Relaxed structures: ScCo4Zn

A uniaxial stress strained ScCo4Zn along [111]. Positive strain is tensile. The atoms and the rest of the lattice relaxed, so that the only stress is the imposed one.

ScCo4Zn (F-43m), spin-polarized, relaxed in rev-vdW-DF2 (VASP):
{"group": "F-43m", "cell": {"a": 6.7}, "sites": [["Co", "16e", 0.1246, 0.1246, 0.3754], ["Sc", "4a", 0, 0, 0], ["Zn", "4d", 0.25, 0.25, 0.75]]}

ScCo4Zn (F-43m), spin-polarized, relaxed in MS-B86bl (VASP):
{"group": "F-43m", "cell": {"a": 6.757}, "sites": [["Co", "16e", 0.1254, 0.1254, 0.6254], ["Sc", "4a", 0, 0, 0], ["Zn", "4c", 0.25, 0.25, 0.25]]}

ScCo4Zn (F-43m), spin-polarized, relaxed in r2SCAN+rVV10 (our DFT code):
{"group": "F-43m", "cell": {"a": 6.737}, "sites": [["Co", "16e", 0.125, 0.125, 0.625], ["Sc", "4a", 0, 0, 0], ["Zn", "4c", 0.25, 0.25, 0.25]]}

ScCo4Zn (F-43m), +1.5% uniaxial strain along [111], spin-polarized, relaxed in r2SCAN (our DFT code):
{"group": "R3m", "cell": {"a": 4.757, "c": 11.886}, "sites": [["Co", "3a", 0, 0, 0.6255], ["Co", "9b", 0.1668, 0.3336, 0.4586], ["Sc", "3a", 0, 0, 0.0001], ["Zn", "3a", 0, 0, 0.2486]]}

ScCo4Zn (F-43m), +1.5% uniaxial strain along [111], spin-polarized, relaxed in PBEsol (our DFT code):
{"group": "R3m", "cell": {"a": 4.69, "c": 11.713}, "sites": [["Co", "3a", 0, 0, 0.6245], ["Co", "9b", 0.0012, 0.5006, 0.1255], ["Sc", "3a", 0, 0, 0.9999], ["Zn", "3a", 0, 0, 0.2489]]}

ScCo4Zn (F-43m), +1.5% uniaxial strain along [111], spin-polarized, relaxed in r2SCAN+rVV10 (our DFT code):
{"group": "R3m", "cell": {"a": 4.74, "c": 11.844}, "sites": [["Co", "3a", 0, 0, 0.3746], ["Co", "9b", 0.0001, 0.5001, 0.8747], ["Sc", "3a", 0, 0, 0.9999], ["Zn", "3a", 0, 0, 0.7514]]}

ScCo4Zn (F-43m), +3% uniaxial strain along [111], spin-polarized, relaxed in r2SCAN (our DFT code):
{"group": "R3m", "cell": {"a": 4.736, "c": 12.062}, "sites": [["Co", "3a", 0, 0, 0.6261], ["Co", "9b", 0.1668, 0.3337, 0.459], ["Sc", "3a", 0, 0, 0.9999], ["Zn", "3a", 0, 0, 0.2469]]}

ScCo4Zn (F-43m), +3% uniaxial strain along [111], spin-polarized, relaxed in PBEsol (our DFT code):
{"group": "R3m", "cell": {"a": 4.67, "c": 11.886}, "sites": [["Co", "3a", 0, 0, 0.6247], ["Co", "9b", 0.001, 0.5005, 0.1259], ["Sc", "3a", 0, 0, 0.9999], ["Zn", "3a", 0, 0, 0.2476]]}

ScCo4Zn (F-43m), +3% uniaxial strain along [111], spin-polarized, relaxed in r2SCAN+rVV10 (our DFT code):
{"group": "R3m", "cell": {"a": 4.719, "c": 12.019}, "sites": [["Co", "3a", 0, 0, 0.374], ["Co", "9b", 0.0002, 0.5001, 0.8743], ["Sc", "3a", 0, 0, 0.0002], ["Zn", "3a", 0, 0, 0.7529]]}

ScCo4Zn (F-43m), +3% uniaxial strain along [111], spin-polarized, relaxed in HSE06 (our DFT code):
{"group": "R3m", "cell": {"a": 4.876, "c": 12.36}, "sites": [["Co", "3a", 0, 0, 0.37], ["Co", "9b", 0.008, 0.504, 0.8752], ["Sc", "3a", 0, 0, 0.0014], ["Zn", "3a", 0, 0, 0.753]]}

ScCo4Zn (F-43m), +4.5% uniaxial strain along [111], spin-polarized, relaxed in r2SCAN (our DFT code):
{"group": "R3m", "cell": {"a": 4.717, "c": 12.237}, "sites": [["Co", "3a", 0, 0, 0.6268], ["Co", "9b", 0.1669, 0.3337, 0.4596], ["Sc", "3a", 0, 0, 0.9995], ["Zn", "3a", 0, 0, 0.245]]}

ScCo4Zn (F-43m), +4.5% uniaxial strain along [111], spin-polarized, relaxed in PBEsol (our DFT code):
{"group": "R3m", "cell": {"a": 4.651, "c": 12.059}, "sites": [["Co", "3a", 0, 0, 0.375], ["Co", "9b", 0.1671, 0.3341, 0.2069], ["Sc", "3a", 0, 0, 0.0002], ["Zn", "3a", 0, 0, 0.7539]]}

ScCo4Zn (F-43m), +4.5% uniaxial strain along [111], spin-polarized, relaxed in rev-vdW-DF2 (VASP):
{"group": "R3m", "cell": {"a": 4.68, "c": 12.127}, "sites": [["Co", "3a", 0, 0, 0.625], ["Co", "9b", 0.0005, 0.5003, 0.1263], ["Sc", "3a", 0, 0, 0.9998], ["Zn", "3a", 0, 0, 0.2462]]}

ScCo4Zn (F-43m), +4.5% uniaxial strain along [111], spin-polarized, relaxed in MS-B86bl (VASP):
{"group": "R3m", "cell": {"a": 4.71, "c": 12.229}, "sites": [["Co", "3a", 0, 0, 0.3726], ["Co", "9b", 0.0012, 0.5006, 0.8737], ["Sc", "3a", 0, 0, 0.0009], ["Zn", "3a", 0, 0, 0.7555]]}

ScCo4Zn (F-43m), +4.5% uniaxial strain along [111], spin-polarized, relaxed in r2SCAN+rVV10 (our DFT code):
{"group": "R3m", "cell": {"a": 4.7, "c": 12.194}, "sites": [["Co", "3a", 0, 0, 0.3733], ["Co", "9b", 0.0003, 0.5001, 0.8738], ["Sc", "3a", 0, 0, 0.0005], ["Zn", "3a", 0, 0, 0.7547]]}

ScCo4Zn (F-43m), +4.5% uniaxial strain along [111], spin-polarized, relaxed in HSE06 (our DFT code):
{"group": "R3m", "cell": {"a": 4.786, "c": 12.54}, "sites": [["Co", "3a", 0, 0, 0.3667], ["Co", "9b", 0.0026, 0.5013, 0.8723], ["Sc", "3a", 0, 0, 0.0083], ["Zn", "3a", 0, 0, 0.758]]}

ScCo4Zn (F-43m), +4.5% uniaxial strain along [111], other dimensions held, spin-polarized, relaxed in r2SCAN (our DFT code):
{"group": "R3m", "cell": {"a": 4.781, "c": 12.237}, "sites": [["Co", "3a", 0, 0, 0.3733], ["Co", "9b", 0.0005, 0.5003, 0.8741], ["Sc", "3a", 0, 0, 0.0002], ["Zn", "3a", 0, 0, 0.7543]]}

ScCo4Zn (F-43m), +4.5% uniaxial strain along [111], other dimensions held, spin-polarized, relaxed in PBEsol (our DFT code):
{"group": "R3m", "cell": {"a": 4.711, "c": 12.059}, "sites": [["Co", "3a", 0, 0, 0.3751], ["Co", "9b", 0.1671, 0.3342, 0.2072], ["Sc", "3a", 0, 0, 0.0001], ["Zn", "3a", 0, 0, 0.7533]]}

ScCo4Zn (F-43m), +4.5% uniaxial strain along [111], other dimensions held, spin-polarized, relaxed in r2SCAN+rVV10 (our DFT code):
{"group": "R3m", "cell": {"a": 4.764, "c": 12.194}, "sites": [["Co", "3a", 0, 0, 0.3735], ["Co", "9b", 0.0004, 0.5002, 0.8741], ["Sc", "3a", 0, 0, 0.0002], ["Zn", "3a", 0, 0, 0.754]]}

ScCo4Zn (F-43m), +4.5% uniaxial strain along [111], other dimensions held, spin-polarized, relaxed in HSE06 (our DFT code):
{"group": "R3m", "cell": {"a": 4.899, "c": 12.54}, "sites": [["Co", "3a", 0, 0, 0.631], ["Co", "9b", 0.1709, 0.3418, 0.4584], ["Sc", "3a", 0, 0, 0.9981], ["Zn", "3a", 0, 0, 0.2458]]}
